Relaxed structures: Ba2Lu2O5

Biaxial strain was applied to Ba2Lu2O5 in the (001) plane. Positive strain is tensile. Indices refer to the conventional cell of the ordered crystal (P4/mmm). The atoms and the rest of the lattice relaxed, so that the only stress is the imposed one.

Ba2Lu2O5 (P4/mmm), relaxed in r2SCAN+D4:
{"group": "P4/mmm", "cell": {"a": 4.3, "c": 8.303}, "sites": [["Ba", "1a", 0, 0, 0], ["Ba", "1b", 0, 0, 0.5], ["Lu", "2h", 0.5, 0.5, 0.2469], ["O", "1c", 0.5, 0.5, 0], ["O", "4i", 0, 0.5, 0.2871]]}

Ba2Lu2O5 (P4/mmm), -3% biaxial strain in the (001) plane, relaxed in r2SCAN:
{"group": "P4/mmm", "cell": {"a": 4.178, "c": 8.588}, "sites": [["Ba", "1a", 0, 0, 0], ["Ba", "1b", 0, 0, 0.5], ["Lu", "2h", 0.5, 0.5, 0.2424], ["O", "1c", 0.5, 0.5, 0], ["O", "4i", 0, 0.5, 0.2904]]}

Ba2Lu2O5 (P4/mmm), -3% biaxial strain in the (001) plane, relaxed in PBEsol:
{"group": "P4/mmm", "cell": {"a": 4.153, "c": 8.525}, "sites": [["Ba", "1a", 0, 0, 0], ["Ba", "1b", 0, 0, 0.5], ["Lu", "2h", 0.5, 0.5, 0.2432], ["O", "1c", 0.5, 0.5, 0], ["O", "4i", 0, 0.5, 0.2925]]}

Ba2Lu2O5 (P4/mmm), -3% biaxial strain in the (001) plane, relaxed in r2SCAN+D4:
{"group": "P4/mmm", "cell": {"a": 4.171, "c": 8.563}, "sites": [["Ba", "1a", 0, 0, 0], ["Ba", "1b", 0, 0, 0.5], ["Lu", "2h", 0.5, 0.5, 0.2427], ["O", "1c", 0.5, 0.5, 0], ["O", "4i", 0, 0.5, 0.2906]]}

Ba2Lu2O5 (P4/mmm), -1.5% biaxial strain in the (001) plane, relaxed in r2SCAN:
{"group": "P4/mmm", "cell": {"a": 4.243, "c": 8.451}, "sites": [["Ba", "1a", 0, 0, 0], ["Ba", "1b", 0, 0, 0.5], ["Lu", "2h", 0.5, 0.5, 0.2446], ["O", "1c", 0.5, 0.5, 0], ["O", "4i", 0, 0.5, 0.2885]]}

Ba2Lu2O5 (P4/mmm), -1.5% biaxial strain in the (001) plane, relaxed in PBEsol:
{"group": "P4/mmm", "cell": {"a": 4.217, "c": 8.382}, "sites": [["Ba", "1a", 0, 0, 0], ["Ba", "1b", 0, 0, 0.5], ["Lu", "2h", 0.5, 0.5, 0.2456], ["O", "1c", 0.5, 0.5, 0], ["O", "4i", 0, 0.5, 0.2904]]}

Ba2Lu2O5 (P4/mmm), -1.5% biaxial strain in the (001) plane, relaxed in r2SCAN+D4:
{"group": "P4/mmm", "cell": {"a": 4.236, "c": 8.425}, "sites": [["Ba", "1a", 0, 0, 0], ["Ba", "1b", 0, 0, 0.5], ["Lu", "2h", 0.5, 0.5, 0.2449], ["O", "1c", 0.5, 0.5, 0], ["O", "4i", 0, 0.5, 0.2888]]}

Ba2Lu2O5 (P4/mmm), +1.5% biaxial strain in the (001) plane, relaxed in r2SCAN:
{"group": "P4/mmm", "cell": {"a": 4.372, "c": 8.224}, "sites": [["Ba", "1a", 0, 0, 0], ["Ba", "1b", 0, 0, 0.5], ["Lu", "2h", 0.5, 0.5, 0.2482], ["O", "1c", 0.5, 0.5, 0], ["O", "4i", 0, 0.5, 0.2855]]}

Ba2Lu2O5 (P4/mmm), +1.5% biaxial strain in the (001) plane, relaxed in PBEsol:
{"group": "P4/mmm", "cell": {"a": 4.345, "c": 8.145}, "sites": [["Ba", "1a", 0, 0, 0], ["Ba", "1b", 0, 0, 0.5], ["Lu", "2h", 0.5, 0.5, 0.2496], ["O", "1c", 0.5, 0.5, 0], ["O", "4i", 0, 0.5, 0.2871]]}

Ba2Lu2O5 (P4/mmm), +1.5% biaxial strain in the (001) plane, relaxed in r2SCAN+D4:
{"group": "P4/mmm", "cell": {"a": 4.365, "c": 8.196}, "sites": [["Ba", "1a", 0, 0, 0], ["Ba", "1b", 0, 0, 0.5], ["Lu", "2h", 0.5, 0.5, 0.2486], ["O", "1c", 0.5, 0.5, 0], ["O", "4i", 0, 0.5, 0.2858]]}

Ba2Lu2O5 (P4/mmm), +3% biaxial strain in the (001) plane, relaxed in r2SCAN:
{"group": "P4/mmm", "cell": {"a": 4.436, "c": 8.133}, "sites": [["Ba", "1a", 0, 0, 0], ["Ba", "1b", 0, 0, 0.5], ["Lu", "2h", 0.5, 0.5, 0.2496], ["O", "1c", 0.5, 0.5, 0], ["O", "4i", 0, 0.5, 0.2843]]}

Ba2Lu2O5 (P4/mmm), +3% biaxial strain in the (001) plane, relaxed in PBEsol:
{"group": "P4/mmm", "cell": {"a": 4.41, "c": 8.051}, "sites": [["Ba", "1a", 0, 0, 0], ["Ba", "1b", 0, 0, 0.5], ["Lu", "2h", 0.5, 0.5, 0.2512], ["O", "1c", 0.5, 0.5, 0], ["O", "4i", 0, 0.5, 0.2858]]}

Ba2Lu2O5 (P4/mmm), +3% biaxial strain in the (001) plane, relaxed in r2SCAN+D4:
{"group": "P4/mmm", "cell": {"a": 4.429, "c": 8.105}, "sites": [["Ba", "1a", 0, 0, 0], ["Ba", "1b", 0, 0, 0.5], ["Lu", "2h", 0.5, 0.5, 0.25], ["O", "1c", 0.5, 0.5, 0], ["O", "4i", 0, 0.5, 0.2846]]}

Ba2Lu2O5 (P4/mmm), +3% biaxial strain in the (001) plane, other dimensions held, relaxed in r2SCAN:
{"group": "P4/mmm", "cell": {"a": 4.436, "c": 8.33}, "sites": [["Ba", "1a", 0, 0, 0], ["Ba", "1b", 0, 0, 0.5], ["Lu", "2h", 0.5, 0.5, 0.2462], ["O", "1c", 0.5, 0.5, 0], ["O", "4i", 0, 0.5, 0.2838]]}

Ba2Lu2O5 (P4/mmm), +3% biaxial strain in the (001) plane, other dimensions held, relaxed in PBEsol:
{"group": "P4/mmm", "cell": {"a": 4.41, "c": 8.255}, "sites": [["Ba", "1a", 0, 0, 0], ["Ba", "1b", 0, 0, 0.5], ["Lu", "2h", 0.5, 0.5, 0.2476], ["O", "1c", 0.5, 0.5, 0], ["O", "4i", 0, 0.5, 0.2854]]}

Ba2Lu2O5 (P4/mmm), +3% biaxial strain in the (001) plane, other dimensions held, relaxed in r2SCAN+D4:
{"group": "P4/mmm", "cell": {"a": 4.429, "c": 8.302}, "sites": [["Ba", "1a", 0, 0, 0], ["Ba", "1b", 0, 0, 0.5], ["Lu", "2h", 0.5, 0.5, 0.2467], ["O", "1c", 0.5, 0.5, 0], ["O", "4i", 0, 0.5, 0.2841]]}
